Relaxed structures: CaSiO3

Biaxial strain was applied to CaSiO3 in the (001) plane. Positive strain is tensile. The atoms and the rest of the lattice relaxed, so that the only stress is the imposed one.

CaSiO3 (Pm-3m), relaxed in HSE06 (VASP):
{"group": "Pm-3m", "cell": {"a": 3.57}, "sites": [["Ca", "1a", 0, 0, 0], ["O", "3c", 0, 0.5, 0.5], ["Si", "1b", 0.5, 0.5, 0.5]]}

CaSiO3 (Pm-3m), relaxed in AM05 (Quantum ESPRESSO):
{"group": "Pm-3m", "cell": {"a": 3.58}, "sites": [["Ca", "1a", 0, 0, 0], ["O", "3c", 0, 0.5, 0.5], ["Si", "1b", 0.5, 0.5, 0.5]]}

CaSiO3 (Pm-3m), relaxed in r2SCANh (VASP):
{"group": "Pm-3m", "cell": {"a": 3.566}, "sites": [["Ca", "1a", 0, 0, 0], ["O", "3c", 0, 0.5, 0.5], ["Si", "1b", 0.5, 0.5, 0.5]]}

CaSiO3 (Pm-3m), relaxed in WC (SIESTA):
{"group": "Pm-3m", "cell": {"a": 3.586}, "sites": [["Ca", "1a", 0, 0, 0], ["O", "3c", 0, 0.5, 0.5], ["Si", "1b", 0.5, 0.5, 0.5]]}

CaSiO3 (Pm-3m), -0.75% biaxial strain in the (001) plane, relaxed in HSE06 (VASP):
{"group": "P4/mmm", "cell": {"a": 3.543, "c": 3.594}, "sites": [["Ca", "1a", 0, 0, 0], ["O", "1c", 0.5, 0.5, 0], ["O", "2e", 0, 0.5, 0.5], ["Si", "1d", 0.5, 0.5, 0.5]]}

CaSiO3 (Pm-3m), -0.75% biaxial strain in the (001) plane, relaxed in PBEsol (ABINIT):
{"group": "P4/mmm", "cell": {"a": 3.54, "c": 3.589}, "sites": [["Ca", "1a", 0, 0, 0], ["O", "1c", 0.5, 0.5, 0], ["O", "2e", 0, 0.5, 0.5], ["Si", "1d", 0.5, 0.5, 0.5]]}

CaSiO3 (Pm-3m), -0.75% biaxial strain in the (001) plane, relaxed in r2SCAN (VASP):
{"group": "P4/mmm", "cell": {"a": 3.548, "c": 3.599}, "sites": [["Ca", "1a", 0, 0, 0], ["O", "1c", 0.5, 0.5, 0], ["O", "2e", 0, 0.5, 0.5], ["Si", "1d", 0.5, 0.5, 0.5]]}

CaSiO3 (Pm-3m), -0.75% biaxial strain in the (001) plane, relaxed in AM05 (Quantum ESPRESSO):
{"group": "P4/mmm", "cell": {"a": 3.553, "c": 3.603}, "sites": [["Ca", "1a", 0, 0, 0], ["O", "1c", 0.5, 0.5, 0], ["O", "2e", 0, 0.5, 0.5], ["Si", "1d", 0.5, 0.5, 0.5]]}

CaSiO3 (Pm-3m), -0.75% biaxial strain in the (001) plane, relaxed in r2SCANh (VASP):
{"group": "P4/mmm", "cell": {"a": 3.54, "c": 3.59}, "sites": [["Ca", "1a", 0, 0, 0], ["O", "1c", 0.5, 0.5, 0], ["O", "2e", 0, 0.5, 0.5], ["Si", "1d", 0.5, 0.5, 0.5]]}

CaSiO3 (Pm-3m), -0.75% biaxial strain in the (001) plane, relaxed in WC (SIESTA):
{"group": "P4/mmm", "cell": {"a": 3.559, "c": 3.608}, "sites": [["Ca", "1a", 0, 0, 0], ["O", "1c", 0.5, 0.5, 0], ["O", "2e", 0, 0.5, 0.5], ["Si", "1d", 0.5, 0.5, 0.5]]}

CaSiO3 (Pm-3m), -1.5% biaxial strain in the (001) plane, relaxed in HSE06 (VASP):
{"group": "P4/mmm", "cell": {"a": 3.516, "c": 3.619}, "sites": [["Ca", "1a", 0, 0, 0], ["O", "1c", 0.5, 0.5, 0], ["O", "2e", 0, 0.5, 0.5], ["Si", "1d", 0.5, 0.5, 0.5]]}

CaSiO3 (Pm-3m), -1.5% biaxial strain in the (001) plane, relaxed in r2SCAN (VASP):
{"group": "P4/mmm", "cell": {"a": 3.522, "c": 3.625}, "sites": [["Ca", "1a", 0, 0, 0], ["O", "1c", 0.5, 0.5, 0], ["O", "2e", 0, 0.5, 0.5], ["Si", "1d", 0.5, 0.5, 0.5]]}

CaSiO3 (Pm-3m), -1.5% biaxial strain in the (001) plane, relaxed in PBEsol (VASP):
{"group": "P4/mmm", "cell": {"a": 3.521, "c": 3.622}, "sites": [["Ca", "1a", 0, 0, 0], ["O", "1c", 0.5, 0.5, 0], ["O", "2e", 0, 0.5, 0.5], ["Si", "1d", 0.5, 0.5, 0.5]]}

CaSiO3 (Pm-3m), -1.5% biaxial strain in the (001) plane, relaxed in AM05 (Quantum ESPRESSO):
{"group": "P4/mmm", "cell": {"a": 3.527, "c": 3.627}, "sites": [["Ca", "1a", 0, 0, 0], ["O", "1c", 0.5, 0.5, 0], ["O", "2e", 0, 0.5, 0.5], ["Si", "1d", 0.5, 0.5, 0.5]]}

CaSiO3 (Pm-3m), -1.5% biaxial strain in the (001) plane, relaxed in r2SCANh (VASP):
{"group": "P4/mmm", "cell": {"a": 3.513, "c": 3.615}, "sites": [["Ca", "1a", 0, 0, 0], ["O", "1c", 0.5, 0.5, 0], ["O", "2e", 0, 0.5, 0.5], ["Si", "1d", 0.5, 0.5, 0.5]]}

CaSiO3 (Pm-3m), -2.25% biaxial strain in the (001) plane, relaxed in HSE06 (VASP):
{"group": "P4/mmm", "cell": {"a": 3.49, "c": 3.646}, "sites": [["Ca", "1a", 0, 0, 0], ["O", "1c", 0.5, 0.5, 0], ["O", "2e", 0, 0.5, 0.5], ["Si", "1d", 0.5, 0.5, 0.5]]}

CaSiO3 (Pm-3m), -2.25% biaxial strain in the (001) plane, relaxed in PBEsol (ABINIT):
{"group": "P4/mmm", "cell": {"a": 3.486, "c": 3.637}, "sites": [["Ca", "1a", 0, 0, 0], ["O", "1c", 0.5, 0.5, 0], ["O", "2e", 0, 0.5, 0.5], ["Si", "1d", 0.5, 0.5, 0.5]]}

CaSiO3 (Pm-3m), -2.25% biaxial strain in the (001) plane, relaxed in r2SCAN (VASP):
{"group": "P4/mmm", "cell": {"a": 3.495, "c": 3.651}, "sites": [["Ca", "1a", 0, 0, 0], ["O", "1c", 0.5, 0.5, 0], ["O", "2e", 0, 0.5, 0.5], ["Si", "1d", 0.5, 0.5, 0.5]]}

CaSiO3 (Pm-3m), -2.25% biaxial strain in the (001) plane, relaxed in AM05 (Quantum ESPRESSO):
{"group": "P4/mmm", "cell": {"a": 3.5, "c": 3.652}, "sites": [["Ca", "1a", 0, 0, 0], ["O", "1c", 0.5, 0.5, 0], ["O", "2e", 0, 0.5, 0.5], ["Si", "1d", 0.5, 0.5, 0.5]]}

CaSiO3 (Pm-3m), -2.25% biaxial strain in the (001) plane, relaxed in r2SCANh (VASP):
{"group": "P4/mmm", "cell": {"a": 3.486, "c": 3.641}, "sites": [["Ca", "1a", 0, 0, 0], ["O", "1c", 0.5, 0.5, 0], ["O", "2e", 0, 0.5, 0.5], ["Si", "1d", 0.5, 0.5, 0.5]]}

CaSiO3 (Pm-3m), -2.25% biaxial strain in the (001) plane, relaxed in WC (SIESTA):
{"group": "P4/mmm", "cell": {"a": 3.506, "c": 3.656}, "sites": [["Ca", "1a", 0, 0, 0], ["O", "1c", 0.5, 0.5, 0], ["O", "2e", 0, 0.5, 0.5], ["Si", "1d", 0.5, 0.5, 0.5]]}

CaSiO3 (Pm-3m), -2.25% biaxial strain in the (001) plane, other dimensions held, relaxed in HSE06 (VASP):
{"group": "P4/mmm", "cell": {"a": 3.49, "c": 3.57}, "sites": [["Ca", "1a", 0, 0, 0], ["O", "1c", 0.5, 0.5, 0], ["O", "2e", 0, 0.5, 0.5], ["Si", "1d", 0.5, 0.5, 0.5]]}

CaSiO3 (Pm-3m), -2.25% biaxial strain in the (001) plane, other dimensions held, relaxed in PBEsol (ABINIT):
{"group": "P4/mmm", "cell": {"a": 3.486, "c": 3.566}, "sites": [["Ca", "1a", 0, 0, 0], ["O", "1c", 0.5, 0.5, 0], ["O", "2e", 0, 0.5, 0.5], ["Si", "1d", 0.5, 0.5, 0.5]]}

CaSiO3 (Pm-3m), -2.25% biaxial strain in the (001) plane, other dimensions held, relaxed in r2SCAN (VASP):
{"group": "P4/mmm", "cell": {"a": 3.495, "c": 3.575}, "sites": [["Ca", "1a", 0, 0, 0], ["O", "1c", 0.5, 0.5, 0], ["O", "2e", 0, 0.5, 0.5], ["Si", "1d", 0.5, 0.5, 0.5]]}

CaSiO3 (Pm-3m), -2.25% biaxial strain in the (001) plane, other dimensions held, relaxed in AM05 (Quantum ESPRESSO):
{"group": "P4/mmm", "cell": {"a": 3.5, "c": 3.58}, "sites": [["Ca", "1a", 0, 0, 0], ["O", "1c", 0.5, 0.5, 0], ["O", "2e", 0, 0.5, 0.5], ["Si", "1d", 0.5, 0.5, 0.5]]}

CaSiO3 (Pm-3m), -2.25% biaxial strain in the (001) plane, other dimensions held, relaxed in r2SCANh (VASP):
{"group": "P4/mmm", "cell": {"a": 3.486, "c": 3.566}, "sites": [["Ca", "1a", 0, 0, 0], ["O", "1c", 0.5, 0.5, 0], ["O", "2e", 0, 0.5, 0.5], ["Si", "1d", 0.5, 0.5, 0.5]]}

CaSiO3 (Pm-3m), -2.25% biaxial strain in the (001) plane, other dimensions held, relaxed in WC (SIESTA):
{"group": "P4/mmm", "cell": {"a": 3.506, "c": 3.586}, "sites": [["Ca", "1a", 0, 0, 0], ["O", "1c", 0.5, 0.5, 0], ["O", "2e", 0, 0.5, 0.5], ["Si", "1d", 0.5, 0.5, 0.5]]}
